Relaxed structures from a DFT study of O on Se's site in As2Se3 (C2/m)

They can include metastable forms and reference structures, such as a clean host or a free molecule. Learned potentials proposed many of the starting structures, and made any amorphous part.

A periodic cell (As20OSe29), relaxed in r2SCAN+rVV10:
50
Lattice="-0.8078 0 9.4708 6.8407 -9.333 0.0162 6.8407 9.333 0.0162" pbc="T T T"
Se 5.006 -5.64 0.257
Se 5.119 -1.932 0.3
Se 11.796 -0.009 0.314
Se 4.918 5.624 0.3
Se 4.964 1.894 0.37
As 2.764 -1.747 1.191
As 9.423 -3.67 1.255
As 9.465 0.028 1.285
As 9.53 3.757 1.298
As 2.722 1.971 1.418
Se 6.981 -3.778 2.748
Se 6.978 0.023 2.681
Se 7.063 3.802 2.659
Se 7.083 7.504 2.741
Se 6.999 -7.46 2.848
Se 3.402 3.694 3.064
Se 3.504 -3.718 3.157
Se 10.179 -1.914 3.157
Se 3.471 0.037 3.237
Se 10.211 1.855 3.163
As 7.941 -1.859 4.038
As 7.96 1.901 4.011
As 8.097 5.654 4.039
As 7.993 -5.624 4.132
As 1.246 0.001 4.132
As 4.756 -5.577 5.34
As 4.79 -1.817 5.419
As 11.723 -0.028 5.445
As 4.796 1.854 5.469
As 4.904 5.577 5.471
Se 9.458 -3.749 6.247
Se 9.45 -0.025 6.215
Se 2.539 1.896 6.25
Se 2.558 -1.902 6.26
Se 9.389 3.716 6.301
Se 5.775 -3.757 6.69
Se 5.782 -7.485 6.773
Se 5.768 0.013 6.82
Se 5.793 3.72 6.847
Se 5.831 7.469 6.85
As 3.32 -3.774 8.103
As 10.163 1.863 8.144
As 3.239 3.743 8.13
As 10.132 -1.848 8.164
As 3.217 -0.096 8.418
Se 7.799 -5.649 9.144
Se 7.797 -1.845 9.098
Se 7.872 5.653 9.149
Se 7.827 1.893 9.158
O 1.699 -0.331 9.401

A periodic cell (As20OSe29, charge +2), relaxed in r2SCAN+rVV10:
50
Lattice="-0.8078 0 9.4708 6.8407 -9.333 0.0162 6.8407 9.333 0.0162" pbc="T T T"
Se 4.923 -5.677 0.252
Se 5.003 -2.065 0.303
Se 5.112 1.813 0.29
Se 5.042 5.627 0.342
Se 11.773 0.059 0.36
As 2.697 -2.077 1.225
As 9.402 3.646 1.221
As 9.446 0.071 1.319
As 9.629 -3.554 1.419
As 2.817 1.928 1.457
Se 6.996 -0.056 2.786
Se 7.016 3.715 2.76
Se 6.997 7.476 2.786
Se 7.167 -7.401 2.85
Se 7.12 -3.843 2.869
Se 3.367 -3.648 2.977
Se 3.457 -0.005 3.095
Se 10.208 1.839 3.099
Se 10.25 -1.895 3.161
Se 3.671 3.786 3.52
As 7.981 -1.876 4.127
As 1.237 -0.044 4.082
As 8.021 1.847 4.12
As 7.998 5.629 4.089
As 8.121 -5.612 4.296
As 4.753 2.145 5.14
As 4.931 -5.68 5.442
As 4.88 -1.918 5.512
As 11.727 -0.048 5.492
As 4.84 5.678 5.459
Se 9.477 3.68 6.128
Se 2.616 -1.936 6.179
Se 9.455 -0.074 6.233
Se 2.697 1.843 6.308
Se 9.427 -3.738 6.411
Se 5.871 3.792 6.622
Se 5.802 -7.547 6.869
Se 5.795 -3.832 6.87
Se 5.809 7.521 6.943
Se 5.644 -0.139 7.048
As 3.304 -3.811 8.096
As 3.38 3.695 8.102
As 10.192 -1.912 8.223
As 3.511 0.036 8.162
As 10.147 1.804 8.162
Se 7.809 -5.991 8.932
Se 7.759 1.805 9.115
Se 7.786 5.543 9.095
Se 7.822 -2.049 9.245
O 1.131 1.553 9.273

A periodic cell (As20OSe29, charge -2), relaxed in r2SCAN+rVV10:
50
Lattice="-0.8078 0 9.4708 6.8407 -9.333 0.0162 6.8407 9.333 0.0162" pbc="T T T"
Se 5.025 5.627 0.217
Se 4.984 -5.637 0.301
Se 5.042 -1.88 0.302
Se 11.821 0.051 0.355
Se 5.194 1.874 0.358
As 2.857 1.722 1.103
As 9.523 -0.009 1.247
As 9.597 -3.79 1.356
As 9.551 3.813 1.441
As 2.796 -2.034 1.488
Se 7.175 -3.81 2.726
Se 7.107 -7.514 2.832
Se 7.056 -0.042 2.82
Se 7.004 3.742 2.754
Se 7.015 7.486 2.788
Se 3.563 -3.716 3.002
Se 10.351 -1.909 3.145
Se 3.596 3.681 3.111
Se 10.273 1.922 3.237
Se 3.517 -0.087 3.367
As 8.207 -5.673 4.075
As 8.14 -1.918 4.079
As 8.052 1.845 4.129
As 1.245 -0.025 4.163
As 7.482 5.599 4.288
As 5.121 5.589 5.165
As 11.669 0.001 5.401
As 4.801 1.821 5.362
As 4.763 -5.588 5.461
As 4.662 -1.849 5.453
Se 9.398 -0.03 6.171
Se 2.561 1.912 6.213
Se 9.367 3.74 6.333
Se 2.464 -1.877 6.39
Se 9.165 -3.744 6.51
Se 5.804 -0.013 6.708
Se 5.803 3.762 6.675
Se 5.792 7.453 6.715
Se 5.81 -7.492 6.757
Se 5.682 -3.745 6.829
As 3.263 3.865 7.958
As 3.257 -3.714 8.137
As 10.068 -1.992 8.061
As 10.152 1.873 8.268
As 3.342 0.077 8.395
Se 7.896 -5.73 9.206
Se 7.826 -1.88 9.227
Se 7.839 1.804 9.158
O 1.786 0.328 9.309
Se 7.81 5.632 9.251

A periodic cell (As20OSe29, charge -1, atomic moments summing to 0.6 μB), relaxed in r2SCAN+rVV10:
50
Lattice="-0.8078 0 9.4708 6.8407 -9.333 0.0162 6.8407 9.333 0.0162" pbc="T T T"
Se 5.043 5.629 0.24
Se 4.948 -5.643 0.329
Se 5.018 -1.878 0.348
Se 5.177 1.902 0.342
Se 11.822 0.028 0.353
As 2.835 1.739 1.105
As 9.517 -0.019 1.249
As 9.59 -3.791 1.347
As 9.494 3.76 1.391
As 2.77 -2.023 1.474
Se 7.141 -3.808 2.685
Se 7.092 -7.514 2.794
Se 7.039 -0.039 2.777
Se 6.973 3.738 2.753
Se 6.995 7.478 2.788
Se 3.416 -3.724 3.05
Se 3.557 3.697 3.146
Se 10.302 -1.906 3.167
Se 10.23 1.907 3.209
Se 3.484 -0.072 3.328
As 8.15 -5.674 4.059
As 8.067 -1.92 4.059
As 1.226 -0.012 4.149
As 8.025 1.823 4.13
As 7.574 5.593 4.221
As 5.04 5.587 5.285
As 11.694 0.019 5.423
As 4.798 1.806 5.375
As 4.833 -5.585 5.475
As 4.73 -1.863 5.463
Se 9.433 -0.011 6.195
Se 2.574 1.899 6.237
Se 9.415 3.753 6.318
Se 9.397 -3.742 6.405
Se 2.506 -1.905 6.351
Se 5.805 -0.018 6.738
Se 5.825 3.744 6.708
Se 5.819 -7.481 6.796
Se 5.753 -3.738 6.838
Se 5.813 7.474 6.755
As 3.33 3.816 8.013
As 10.143 -1.936 8.123
As 3.256 -3.712 8.152
As 10.134 1.877 8.243
As 3.316 0.072 8.393
Se 7.821 1.82 9.148
Se 7.91 -5.69 9.155
Se 7.852 -1.901 9.193
Se 7.816 5.632 9.201
O 1.771 0.334 9.32

A periodic cell (As20OSe29, charge +1, atomic moments summing to 0.6 μB), relaxed in r2SCAN+rVV10:
50
Lattice="-0.8078 0 9.4708 6.8407 -9.333 0.0162 6.8407 9.333 0.0162" pbc="T T T"
O 8.492 -6.984 0.101
Se 5.071 -5.715 0.316
Se 5.18 -1.913 0.296
Se 4.946 1.837 0.324
Se 4.918 5.585 0.277
Se 11.854 -0.062 0.387
As 9.394 -3.675 1.247
As 2.901 -2.002 1.309
As 9.527 -0.013 1.347
As 2.718 1.605 1.349
As 9.578 3.629 1.28
Se 6.973 -3.816 2.675
Se 7.008 -0.015 2.696
Se 7.113 3.729 2.694
Se 7.169 7.419 2.829
Se 3.336 3.514 2.898
Se 7.045 -7.671 2.987
Se 3.525 -3.737 3.136
Se 10.159 -1.972 3.154
Se 10.248 1.818 3.21
Se 3.615 -0.119 3.482
As 7.895 -1.958 4.004
As 8.052 -5.764 4.117
As 7.995 1.822 4.057
As 8.089 5.556 4.1
As 1.309 -0.126 4.324
As 4.691 -1.797 5.316
As 4.745 1.85 5.377
As 4.98 -5.636 5.484
As 11.748 -0.046 5.473
As 5.01 5.574 5.465
Se 9.528 -3.74 6.225
Se 2.495 1.908 6.19
Se 2.543 -1.991 6.344
Se 9.498 -0.034 6.255
Se 9.544 3.679 6.339
Se 5.88 -3.767 6.762
Se 5.574 0.046 6.848
Se 5.813 3.724 6.828
Se 5.866 -7.585 6.867
Se 5.868 7.443 6.865
As 3.249 3.866 7.964
As 3.444 -3.841 8.077
As 10.207 -1.843 8.215
As 10.238 1.815 8.197
As 3.318 -0.096 8.471
Se 7.639 -5.362 8.765
Se 7.83 -1.835 9.111
Se 7.872 1.839 9.169
Se 7.977 5.623 9.207

A periodic cell (As20OSe29), relaxed in r2SCAN+rVV10:
50
Lattice="-0.8078 0 9.4708 6.8407 -9.333 0.0162 6.8407 9.333 0.0162" pbc="T T T"
Se 5.044 -5.531 0.324
Se 5.017 -1.831 0.321
Se 11.908 0.001 0.312
Se 5.02 1.834 0.313
Se 5.046 5.534 0.322
As 2.576 -1.821 1.325
As 9.59 -0.002 1.298
As 2.581 1.826 1.321
As 9.594 -3.756 1.388
As 9.593 3.753 1.384
Se 7.044 -7.386 2.66
Se 7.103 -3.686 2.731
Se 7.126 -0.003 2.717
Se 7.099 3.681 2.726
Se 7.037 7.381 2.655
O 2.796 -0.009 3.017
Se 3.432 -3.696 3.235
Se 10.334 -1.879 3.221
Se 10.329 1.877 3.221
Se 3.438 3.696 3.234
As 1.337 -0.004 3.921
As 8.029 -5.593 4.075
As 8.089 -1.853 4.093
As 8.084 1.849 4.09
As 8.019 5.588 4.069
As 4.808 -5.577 5.4
As 4.839 -1.837 5.443
As 11.691 0.002 5.436
As 4.845 1.834 5.44
As 4.815 5.58 5.407
Se 2.601 1.838 6.248
Se 9.441 -3.746 6.319
Se 2.595 -1.842 6.254
Se 9.461 0.001 6.336
Se 9.438 3.749 6.321
Se 5.837 -7.436 6.729
Se 5.839 7.44 6.733
Se 5.831 -3.702 6.765
Se 5.828 3.699 6.772
Se 5.793 -0.002 6.858
As 3.366 -3.658 8.212
As 10.227 -1.896 8.188
As 3.356 -0.006 8.19
As 10.226 1.897 8.185
As 3.368 3.66 8.212
Se 7.85 -5.688 9.246
Se 7.92 -1.893 9.211
Se 0.956 0.002 9.169
Se 7.919 1.887 9.209
Se 7.85 5.683 9.244

A periodic cell (As20OSe29, charge +2), relaxed in r2SCAN+rVV10:
50
Lattice="-0.8078 0 9.4708 6.8407 -9.333 0.0162 6.8407 9.333 0.0162" pbc="T T T"
Se 11.992 0.125 0.298
Se 5.114 1.846 0.279
Se 5.038 -5.545 0.374
Se 5.313 5.659 0.412
Se 4.904 -1.862 0.459
As 2.486 -1.957 1.137
As 2.797 1.788 1.118
As 9.62 0.058 1.311
As 9.592 3.724 1.408
As 9.771 -3.654 1.517
Se 6.554 7.068 1.986
Se 6.99 3.505 2.638
Se 7.245 -3.652 2.735
Se 7.071 -7.244 2.775
Se 7.219 -0.013 2.752
Se 3.1 -3.6 3.155
Se 10.359 1.988 3.218
Se 10.422 -1.821 3.341
Se 3.562 3.725 3.332
O 0.891 -0.996 3.477
As 7.579 5.608 3.73
As 8.115 1.856 4.124
As 8.136 -5.468 4.172
As 8.152 -1.831 4.171
As 0.638 0.369 4.417
As 4.733 5.577 5.285
As 5.002 1.794 5.416
As 4.948 -5.505 5.472
As 5.061 -1.838 5.481
As 11.804 0.077 5.589
Se 2.768 -1.81 6.252
Se 2.717 1.881 6.347
Se 9.516 3.867 6.323
Se 9.463 -3.721 6.386
Se 9.502 0.05 6.37
Se 5.883 3.667 6.672
Se 5.879 7.5 6.733
Se 5.857 -7.291 6.908
Se 5.968 -3.683 6.864
Se 6 -0.013 6.854
As 3.446 3.591 8.047
As 3.425 -3.712 8.155
As 3.453 -0.132 8.152
As 10.203 1.971 8.181
As 10.374 -1.749 8.256
Se 1.098 0.084 8.922
Se 7.914 5.617 9.022
Se 7.901 1.831 9.223
Se 8.026 -5.639 9.295
Se 8.032 -1.886 9.317

A periodic cell (As20OSe29, charge -1, atomic moments summing to 0.6 μB), relaxed in r2SCAN+rVV10:
50
Lattice="-0.8078 0 9.4708 6.8407 -9.333 0.0162 6.8407 9.333 0.0162" pbc="T T T"
Se 11.958 -0.003 0.235
Se 5.062 -5.528 0.303
Se 5.043 -1.834 0.324
Se 5.037 1.837 0.323
Se 5.062 5.528 0.303
As 9.58 -3.83 1.249
As 9.58 3.827 1.251
As 9.622 -0.001 1.394
As 2.767 -1.524 1.452
As 2.763 1.527 1.451
O 3.194 0.003 2.405
Se 7.007 -7.498 2.733
Se 7.013 7.496 2.734
Se 7.166 -3.761 2.795
Se 7.245 0 2.767
Se 7.166 3.758 2.796
Se 3.496 -3.598 3.25
Se 3.493 3.59 3.247
Se 10.428 -1.888 3.284
Se 10.427 1.882 3.292
As 8.111 -5.649 4.131
As 8.198 -1.902 4.149
As 8.115 5.645 4.133
As 0.479 0 4.24
As 8.196 1.898 4.153
As 4.796 -5.539 5.331
As 11.633 0.001 5.327
As 4.802 5.538 5.333
As 4.862 -1.829 5.423
As 4.862 1.829 5.424
Se 9.432 -3.787 6.259
Se 2.612 -1.819 6.293
Se 2.611 1.818 6.293
Se 9.429 3.788 6.264
Se 9.326 -0.001 6.447
Se 5.763 -7.435 6.695
Se 5.84 -3.68 6.713
Se 5.843 3.679 6.715
Se 5.764 7.433 6.694
Se 5.833 0 6.847
As 3.368 -0.002 8.149
As 3.317 -3.659 8.224
As 10.221 -1.842 8.154
As 10.218 1.839 8.152
As 3.315 3.655 8.22
Se 0.993 -0.005 9.047
Se 7.854 -5.552 9.148
Se 7.855 5.551 9.155
Se 7.925 -1.856 9.291
Se 7.924 1.853 9.29

A periodic cell (As20OSe29, charge +1, atomic moments summing to 0.6 μB), relaxed in r2SCAN+rVV10:
50
Lattice="-0.8078 0 9.4708 6.8407 -9.333 0.0162 6.8407 9.333 0.0162" pbc="T T T"
Se 12.009 0.122 0.284
Se 5.07 1.816 0.347
Se 5.065 -5.522 0.377
Se 4.902 -1.853 0.434
Se 5.326 5.624 0.5
As 2.473 -1.966 1.144
As 2.726 1.811 1.214
As 9.668 0.044 1.278
As 9.647 3.726 1.39
As 9.831 -3.664 1.508
Se 6.637 7.082 2.095
Se 7.01 -7.224 2.748
Se 7.186 -3.616 2.705
Se 7.211 -0.009 2.738
Se 7.007 3.517 2.681
Se 3.172 -3.622 3.174
Se 10.374 1.966 3.266
Se 3.503 3.71 3.325
Se 10.409 -1.838 3.351
O 1.111 -0.948 3.368
As 7.664 5.597 3.79
As 8.056 -5.464 4.104
As 8.118 -1.838 4.146
As 8.112 1.851 4.122
As 0.79 0.375 4.39
As 4.742 5.605 5.308
As 4.868 -5.519 5.394
As 11.911 0.067 5.411
As 4.904 1.805 5.442
As 4.975 -1.811 5.483
Se 2.706 -1.827 6.283
Se 9.472 3.843 6.326
Se 9.471 -3.709 6.404
Se 9.539 0.016 6.439
Se 2.653 1.958 6.418
Se 5.859 3.654 6.685
Se 5.914 7.497 6.663
Se 5.856 -7.304 6.783
Se 5.921 -3.682 6.804
Se 5.907 0.005 6.875
As 10.226 1.92 8.124
As 3.439 -3.716 8.156
As 10.364 -1.73 8.152
As 3.379 -0.103 8.181
As 3.487 3.615 8.163
Se 1.022 0.065 9.004
Se 7.922 5.574 9.049
Se 7.937 1.83 9.219
Se 8.013 -5.648 9.33
Se 8.073 -1.88 9.282

A periodic cell (As20OSe29), relaxed in r2SCAN+rVV10:
50
Lattice="-0.8078 0 9.4708 6.8407 -9.333 0.0162 6.8407 9.333 0.0162" pbc="T T T"
Se 5.045 -5.655 0.331
Se 5.082 -1.936 0.336
Se 5.082 1.936 0.34
Se 5.043 5.652 0.332
Se 11.816 -0.001 0.365
As 2.748 -2.023 1.229
As 2.75 2.018 1.229
As 9.539 -3.704 1.292
As 9.504 0.002 1.343
As 9.541 3.705 1.288
Se 7.06 -3.784 2.748
Se 7.089 -7.514 2.779
Se 7.02 -0.003 2.758
Se 7.063 3.778 2.754
Se 7.088 7.509 2.777
Se 3.462 -3.728 3.227
Se 10.234 -1.853 3.224
Se 10.235 1.848 3.225
Se 3.46 3.724 3.229
Se 3.486 0.001 3.359
As 8.045 -5.607 4.109
As 8.015 -1.889 4.101
As 8.019 1.881 4.105
As 8.047 5.604 4.109
As 1.153 -0.003 4.162
As 4.677 -1.532 5.19
As 4.675 1.562 5.197
As 4.916 -5.574 5.492
As 11.668 -0.007 5.487
As 4.912 5.567 5.494
O 5.27 0.012 6.014
Se 9.485 -3.743 6.307
Se 9.418 -0.003 6.326
Se 2.598 1.856 6.349
Se 9.488 3.738 6.301
Se 2.607 -1.853 6.351
Se 5.788 -7.511 6.859
Se 5.801 -3.775 6.873
Se 5.797 3.759 6.871
Se 5.79 7.499 6.862
As 3.548 -3.747 8.115
As 3.538 3.743 8.121
As 10.186 -1.865 8.188
As 3.38 -0.001 8.179
As 10.187 1.858 8.189
Se 1.152 -0.005 9.087
Se 7.86 -5.623 9.226
Se 7.826 -1.89 9.179
Se 7.825 1.885 9.178
Se 7.859 5.615 9.228

A periodic cell (As20OSe29, charge +2), relaxed in r2SCAN+rVV10:
50
Lattice="-0.8078 0 9.4708 6.8407 -9.333 0.0162 6.8407 9.333 0.0162" pbc="T T T"
Se 4.916 5.621 0.29
Se 4.969 -5.58 0.407
Se 11.887 0.018 0.415
Se 5.015 1.975 0.425
Se 5.064 -1.829 0.52
As 2.694 -1.882 1.242
As 9.438 3.628 1.269
As 9.528 -3.434 1.434
As 2.747 1.798 1.47
As 9.592 -0.01 1.562
Se 7.029 0.167 2.612
Se 7.072 3.832 2.795
Se 7.096 -7.343 2.879
Se 6.968 -3.712 2.905
Se 7.099 7.48 2.863
Se 3.452 0.131 3.108
Se 3.538 -3.694 3.201
Se 10.203 -1.828 3.154
Se 10.259 1.935 3.224
Se 3.587 3.796 3.313
As 7.97 1.933 4.083
As 1.282 0.038 4.22
As 8.092 5.735 4.223
As 8.06 -5.591 4.28
As 7.308 -1.677 4.26
O 5.491 -1.392 4.689
As 4.594 2.282 5.033
As 4.494 -2.729 5.28
As 4.901 5.763 5.444
As 11.713 -0.036 5.521
As 5.199 -5.788 5.687
Se 2.539 -1.702 6.03
Se 2.552 1.936 6.179
Se 9.445 -3.604 6.255
Se 9.678 3.753 6.349
Se 9.446 0.069 6.384
Se 5.741 3.825 6.623
Se 5.809 7.521 6.938
Se 5.933 -7.71 6.953
Se 6.28 -4.197 7.263
As 3.113 3.946 7.947
As 10.154 1.776 8.226
As 3.426 -3.895 8.25
As 10.198 -1.77 8.307
As 3.697 0.068 8.466
Se 7.564 -5.481 8.839
Se 1.321 0.046 9.052
Se 7.832 1.926 9.131
Se 7.943 5.636 9.069
Se 7.824 -1.796 9.282

A periodic cell (As20OSe29, charge -2), relaxed in r2SCAN+rVV10:
50
Lattice="-0.8078 0 9.4708 6.8407 -9.333 0.0162 6.8407 9.333 0.0162" pbc="T T T"
Se 5.059 -5.636 0.211
Se 5.141 -1.849 0.155
Se 5.055 5.595 0.246
Se 11.855 0.037 0.381
Se 5.045 1.845 0.378
As 2.812 -1.813 1.107
As 9.548 3.737 1.109
As 2.734 1.814 1.242
As 9.551 0.009 1.265
As 9.597 -3.783 1.452
Se 7.226 -3.77 2.73
Se 7.068 -0.031 2.824
Se 6.998 3.737 2.803
Se 7.049 7.4 2.755
Se 7.069 -7.5 2.858
Se 10.369 -1.87 3.19
Se 3.473 -0.057 3.229
Se 3.542 3.683 3.208
Se 10.275 1.873 3.3
Se 3.844 -3.754 3.364
As 8.162 -5.651 4.138
As 8.152 -1.869 4.109
As 1.24 -0.075 4.085
As 8.033 1.885 4.13
As 7.622 5.576 4.312
As 4.615 -2.134 4.995
As 4.546 -5.546 5.058
As 5.269 5.551 5.231
As 11.629 -0.05 5.43
As 4.832 1.679 5.678
Se 2.492 1.916 6.248
Se 2.585 -1.86 6.266
Se 9.385 -0.056 6.275
Se 9.323 3.72 6.305
Se 5.691 -3.819 6.538
Se 9.184 -3.73 6.532
Se 5.781 3.744 6.813
Se 5.775 7.405 6.759
Se 5.721 -7.634 6.867
O 5.179 0.534 7.024
As 3.413 -3.704 7.909
As 10.078 -2.007 8.079
As 3.635 0.167 8.081
As 3.239 3.91 8.072
As 10.392 1.801 8.168
Se 7.895 5.62 9.056
Se 0.989 -0.062 9.236
Se 7.796 1.919 9.25
Se 7.82 -5.647 9.302
Se 7.828 -1.842 9.274

A periodic cell (As20OSe29, charge +1, atomic moments summing to 0.7 μB), relaxed in r2SCAN+rVV10:
50
Lattice="-0.8078 0 9.4708 6.8407 -9.333 0.0162 6.8407 9.333 0.0162" pbc="T T T"
Se 4.927 5.657 0.297
Se 4.924 -5.602 0.382
Se 11.849 0.038 0.397
Se 5.003 1.99 0.437
Se 5.038 -1.871 0.462
As 9.404 3.698 1.232
As 2.673 -1.892 1.296
As 9.508 -3.449 1.413
As 2.704 1.859 1.358
As 9.562 0.022 1.548
Se 7.023 0.135 2.642
Se 7.028 3.83 2.801
Se 7.093 7.48 2.824
Se 7.095 -7.396 2.891
Se 7.014 -3.73 2.892
Se 3.48 -3.71 3.068
Se 10.213 -1.787 3.12
Se 3.46 0.076 3.1
Se 10.239 1.951 3.215
Se 3.538 3.798 3.294
As 7.979 1.927 4.081
As 8.096 5.687 4.143
As 1.309 0.047 4.18
As 8.05 -5.57 4.282
As 7.462 -1.695 4.27
O 5.692 -1.417 4.855
As 4.563 2.288 5.033
As 4.676 -2.785 5.321
As 4.795 5.775 5.439
As 11.75 -0.003 5.543
As 5.212 -5.753 5.716
Se 2.767 -1.776 6.205
Se 2.537 1.919 6.187
Se 9.377 -3.643 6.32
Se 9.465 0.066 6.327
Se 9.684 3.765 6.274
Se 5.74 3.862 6.565
Se 5.787 7.504 6.925
Se 5.934 -7.676 7.012
Se 6.114 -4.061 7.237
As 3.121 3.891 8.115
As 3.389 -3.818 8.214
As 10.121 1.807 8.239
As 10.143 -1.757 8.27
As 3.684 0.052 8.406
Se 1.339 0.037 9.013
Se 7.713 -5.588 9.079
Se 7.799 1.933 9.096
Se 7.882 5.63 9.079
Se 7.794 -1.787 9.264

A periodic cell (As20OSe29, charge +2), relaxed in r2SCAN+rVV10:
50
Lattice="-0.8078 0 9.4708 6.8407 -9.333 0.0162 6.8407 9.333 0.0162" pbc="T T T"
Se 5.033 -1.896 0.245
Se 5.042 -5.602 0.336
Se 4.979 5.635 0.314
Se 11.836 0.057 0.389
Se 4.476 1.787 0.661
As 2.144 1.87 0.651
As 9.459 0.093 1.289
As 9.463 3.697 1.262
As 9.514 -3.477 1.368
As 2.686 -2.041 1.399
Se 7.022 3.693 2.617
Se 7.809 -7.486 2.687
Se 6.963 0.019 2.654
Se 7.106 -3.724 2.93
Se 7.188 7.501 2.989
Se 3.428 -3.748 3.146
Se 10.221 -1.807 3.132
Se 10.176 1.851 3.209
Se 3.704 3.87 3.4
O 3.305 -0.358 3.994
As 7.929 1.861 4.032
As 7.956 -1.764 4.083
As 7.987 5.518 4.076
As 8.338 -5.469 4.335
As 1.637 -0.188 4.582
As 4.372 -1.588 5.047
As 4.697 5.394 5.191
As 4.885 -5.62 5.422
As 4.75 1.871 5.381
As 11.793 -0.026 5.521
Se 9.363 -3.737 6.317
Se 9.5 0.003 6.331
Se 2.51 1.888 6.273
Se 9.463 3.688 6.269
Se 2.332 -1.93 6.376
Se 5.542 -0.055 6.726
Se 5.72 3.699 6.702
Se 5.807 -7.44 6.817
Se 5.671 -3.696 6.754
Se 5.78 7.52 6.944
As 10.164 1.894 8.085
As 3.572 -3.828 8.205
As 10.333 -1.713 8.241
As 3.228 -0.097 8.157
As 3.231 3.898 8.162
Se 7.629 -5.445 8.934
Se 0.684 -0.097 8.975
Se 7.819 1.923 9.105
Se 7.808 -1.838 9.219
Se 7.772 5.676 9.333

A periodic cell (As20OSe29), relaxed in r2SCAN+rVV10:
50
Lattice="-0.8078 0 9.4708 6.8407 -9.333 0.0162 6.8407 9.333 0.0162" pbc="T T T"
Se 5.034 -5.541 0.283
Se 5.009 -1.87 0.284
Se 11.887 -0.015 0.297
Se 5.009 5.533 0.333
Se 4.974 1.795 0.353
As 2.587 -1.889 1.225
As 9.548 -3.789 1.347
As 9.553 -0.028 1.305
As 2.54 1.737 1.406
As 9.584 3.739 1.375
Se 6.985 -7.375 2.649
Se 7.072 -3.691 2.741
Se 7.131 0.003 2.71
Se 7.097 3.706 2.726
Se 7.045 7.416 2.655
O 2.764 0.159 2.932
Se 3.444 -3.7 3.194
Se 10.316 -1.877 3.217
Se 10.32 1.876 3.208
Se 3.401 3.66 3.221
As 1.307 0.035 3.875
As 8.002 -5.582 4.079
As 8.087 -1.859 4.096
As 8.075 1.867 4.083
As 8.051 5.616 4.071
As 4.808 -5.607 5.39
As 4.872 -1.837 5.437
As 11.67 -0.032 5.418
As 4.836 1.831 5.448
As 4.792 5.546 5.395
Se 2.615 -1.831 6.191
Se 9.423 -3.773 6.302
Se 9.442 -0.017 6.322
Se 2.59 1.835 6.279
Se 9.429 3.74 6.294
Se 5.822 -7.463 6.714
Se 5.807 7.414 6.726
Se 5.812 -3.727 6.783
Se 5.842 3.691 6.752
Se 5.795 0.004 6.865
As 3.368 -3.707 8.146
As 10.202 -1.918 8.195
As 3.339 -0.006 8.194
As 10.201 1.85 8.178
As 3.314 3.62 8.231
Se 0.941 -0.027 9.143
Se 7.826 -5.67 9.225
Se 7.883 -1.902 9.21
Se 7.893 1.87 9.201
Se 7.832 5.65 9.204

A periodic cell (As20OSe29), relaxed in r2SCAN+rVV10:
50
Lattice="-0.8078 0 9.4708 6.8407 -9.333 0.0162 6.8407 9.333 0.0162" pbc="T T T"
Se 5.063 -5.547 0.301
Se 5.031 -1.877 0.33
Se 11.92 -0.007 0.321
Se 5.021 5.552 0.374
Se 4.949 1.788 0.458
As 2.621 -1.893 1.216
As 9.586 -0.024 1.346
As 9.543 -3.8 1.354
As 2.559 1.719 1.44
As 9.606 3.76 1.396
Se 6.931 -7.385 2.684
Se 7.048 7.462 2.675
Se 7.071 -3.684 2.758
Se 7.171 0.018 2.756
Se 7.128 3.728 2.767
O 2.77 0.216 2.873
Se 3.459 -3.653 3.228
Se 3.372 3.634 3.243
Se 10.328 -1.897 3.267
Se 10.349 1.9 3.271
As 1.314 0.066 3.855
As 7.96 -5.589 4.09
As 8.104 -1.859 4.136
As 8.11 1.887 4.14
As 8.067 5.649 4.092
As 4.81 -5.598 5.41
As 11.649 -0.033 5.424
As 4.845 5.542 5.443
As 4.931 -1.816 5.499
As 4.9 1.846 5.511
Se 2.667 -1.799 6.246
Se 2.638 1.839 6.328
Se 9.439 3.762 6.328
Se 9.47 -3.799 6.354
Se 9.435 -0.018 6.356
Se 5.811 -7.465 6.728
Se 5.842 -3.724 6.828
Se 5.895 3.707 6.813
Se 5.81 7.43 6.759
Se 5.86 0.028 6.92
As 3.412 -3.706 8.156
As 10.222 -1.918 8.235
As 3.36 0.003 8.222
As 10.23 1.851 8.221
As 3.314 3.638 8.264
Se 0.977 -0.04 9.118
Se 7.833 -5.611 9.196
Se 7.862 5.634 9.217
Se 7.898 -1.874 9.26
Se 7.912 1.876 9.262

A periodic cell (As20OSe29, charge -1, atomic moments summing to 0.6 μB), relaxed in r2SCAN+rVV10:
50
Lattice="-0.8078 0 9.4708 6.8407 -9.333 0.0162 6.8407 9.333 0.0162" pbc="T T T"
Se 5.058 -1.871 0.244
Se 4.963 -5.563 0.323
Se 11.83 0.013 0.28
Se 5.054 1.889 0.257
Se 4.966 5.587 0.322
As 2.732 -1.827 1.145
As 2.733 1.858 1.155
As 9.508 -3.81 1.289
As 9.506 3.834 1.285
As 9.531 0.01 1.416
Se 6.918 -7.507 2.686
Se 6.928 7.531 2.685
Se 7.013 -3.741 2.774
Se 7.139 0.007 2.76
Se 7.018 3.758 2.786
Se 3.375 -3.639 3.207
Se 10.283 -1.874 3.213
Se 10.285 1.89 3.217
Se 3.367 3.654 3.211
As 7.959 -5.64 4.049
As 8.075 -1.897 4.126
O 4.034 0.009 4.088
As 8.08 1.917 4.134
As 7.971 5.66 4.052
As 0.463 0.011 4.212
As 4.635 -1.492 4.993
As 4.635 1.507 4.992
As 11.626 0.006 5.4
As 4.854 -5.57 5.457
As 4.871 5.592 5.468
Se 9.435 -3.762 6.25
Se 9.42 3.775 6.244
Se 2.575 -1.821 6.255
Se 2.579 1.845 6.258
Se 9.259 0.009 6.414
Se 5.776 0.01 6.626
Se 5.726 -7.504 6.768
Se 5.738 7.528 6.779
Se 5.78 -3.846 6.898
Se 5.792 3.865 6.905
As 3.334 0.013 7.946
As 3.546 -3.692 8.063
As 3.553 3.716 8.069
As 10.097 -1.827 8.163
As 10.091 1.849 8.168
Se 1.028 0.009 8.96
Se 7.803 -5.724 9.267
Se 7.804 -1.904 9.251
Se 7.797 1.916 9.253
Se 7.799 5.747 9.269
